Computed properties of Pu2O2Se (P-3m1)

This crystal was built from Pu2O2S (P-3m1) by replacing S by Se.

We optimised the atoms and lattice with plane-wave PBEsol in our DFT code, keeping the symmetry. We then ran PBEsol+U+SOC (VASP; U = 4 eV on Pu f) on the result.

Computing times, on virtual CPUs of a shared AMD EPYC server
Method | k-points | One run
PBEsol (our DFT code) | 11×11×6 | 77 s on 1 CPU
PBEsol+U+SOC (VASP) | 11×11×6 | not given
r2SCAN (VASP) | 11×11×6 | not given
TASK (VASP) | 11×11×6 | not given
HSE06 (our DFT code) | 10×10×6 | 2.6 min on 16 CPUs
HSE12s (our DFT code) | 6×6×3 | 50 s on 8 CPUs
One run is the wall time to compute the 5-atom cell from scratch, at fixed geometry with those k-points, plus any analysis of its bands, orbitals and charges, which differs between methods.

In compounds of U, Np and Pu the orbital moment opposes the spin and is usually the larger, so a spin moment doesn't compare with a measured moment. A false metallic state tends to favour parallel spins. Real UO2, for one, is an antiferromagnet, and NpO2 and PuO2 have no ordered moment. Spin-orbit coupling is strong in a 5f shell, and a method leaves it out unless its name or settings say otherwise. Spin-orbit coupling splits 5f bands by about 1 eV, so the gaps, masses and densities of states of a method without it are rough. Energies that count from Pu use its fcc form with parallel spins, and not the stable α phase. PBEsol: Without a Hubbard U, the 5f levels lie too near the Fermi level, and PBEsol's volumes for magnetic 5f compounds are typically 4 to 5% below the measured ones. PBEsol+U+SOC: A partly filled 5f shell can settle in one of several states, which need not be the lowest, nor the same in every cell. Bulk Pu2O2Se was computed with parallel spins. At its relaxed geometry under PBEsol, the lower of two antiparallel starts ends about 230 meV per magnetic atom higher, and no other order was tried.

The crystal is trigonal (P-3m1). Its primitive cell in fractional coordinates:
a, b, c = 3.851, 3.851, 6.785 Å; α, β, γ = 90°, 90°, 120°
O 0.6667 0.3333 0.3745
O 0.3333 0.6667 0.6255
Se 0 0 0
Pu 0.3333 0.6667 0.286
Pu 0.6667 0.3333 0.714

Property | PBEsol | PBEsol+U+SOC
Band gap (eV) | n/a | 0.67
Formation energy (eV/atom) | −2.810 | n/a
Spin moment per atom (μB) | 2.00 | 1.86
Volume per atom (Å³) | 17.43 | n/a

r2SCAN in the program VASP disagrees on the volume per atom, giving 18.73 Å³.

At 0 K, PBEsol finds no imaginary vibration at the zone centre.